Tetragonal BaGa4Zn3 from first principles

BaGa4Zn3 was built from BaGa4Al3 (P4/mmm) by replacing Al by Zn.

How was it computed?
The geometry is from r2SCAN (500 eV cutoff) under symmetry constraints. Values from the hybrid HSE06 and PBEsol follow a separate relaxation.

Computing times, on virtual CPUs of a shared AMD EPYC server
Method | k-points | One run
r2SCAN | 8×8×5 | 70 s on 1 CPU
PBEsol | 8×8×5 | 42 s on 1 CPU
r2SCAN+SOC | 8×8×5 | 59 s on 2 CPUs
HSE06 | 7×7×4 | 75 s on 4 CPUs
One run is the wall time to compute the 8-atom cell from scratch, at fixed geometry with those k-points, plus any analysis of its bands, orbitals and charges, which differs between methods.

The resistivity is only the part that phonons cause in a perfect, ordered crystal, by the Boltzmann equation with harmonic phonons and no thermal expansion. In tests, half of 74 compounds measured 1.1 to 2 times r2SCAN's value, or 1.2 to 2.1 times PBEsol's, in part from their defects. A quarter measured more, carbides often several times as much, and a few about a third less than was computed. The mean over directions is the inverse of the mean conductivity, and is near a polycrystal's value. HSE06 tends to make a metal's bands too wide and its moments too large, so a GGA is often nearer to measurement. The density of states is a broadened average over interpolated bands, and can be 20% or more from the value at the Fermi level itself.

What does the calculation predict?
Property | r2SCAN | HSE06 | PBEsol
Formation energy (eV/atom) | −0.246 | −0.217 | −0.236
Volume per atom (Å³) | 20.21 | 20.86 | 19.70
Resistivity from phonons at 300 K (mean over directions), in μΩ cm | n/a | n/a | 25.0
Bulk modulus (GPa) | n/a | n/a | 59
Density of states at E_F (states/eV per atom) | 0.38 | 0.41 | 0.40

It has no band gap in r2SCAN. It has none in HSE06 either.

What is known of its stability?
At 0 K, PBEsol finds no imaginary vibration in a supercell of 144 atoms.

Where are the atoms?
data_BaGa4Zn3
_symmetry_space_group_name_H-M 'P4/mmm'
_symmetry_Int_Tables_number 123
_cell_length_a 4.451
_cell_length_b 4.451
_cell_length_c 8.159
_cell_angle_alpha 90
_cell_angle_beta 90
_cell_angle_gamma 90
loop_
_atom_site_label
_atom_site_fract_x
_atom_site_fract_y
_atom_site_fract_z
Zn1 0 0 0.5
Zn2 0.5 0.5 0.1591
Ga1 0 0.5 0.331
Ba1 0 0 0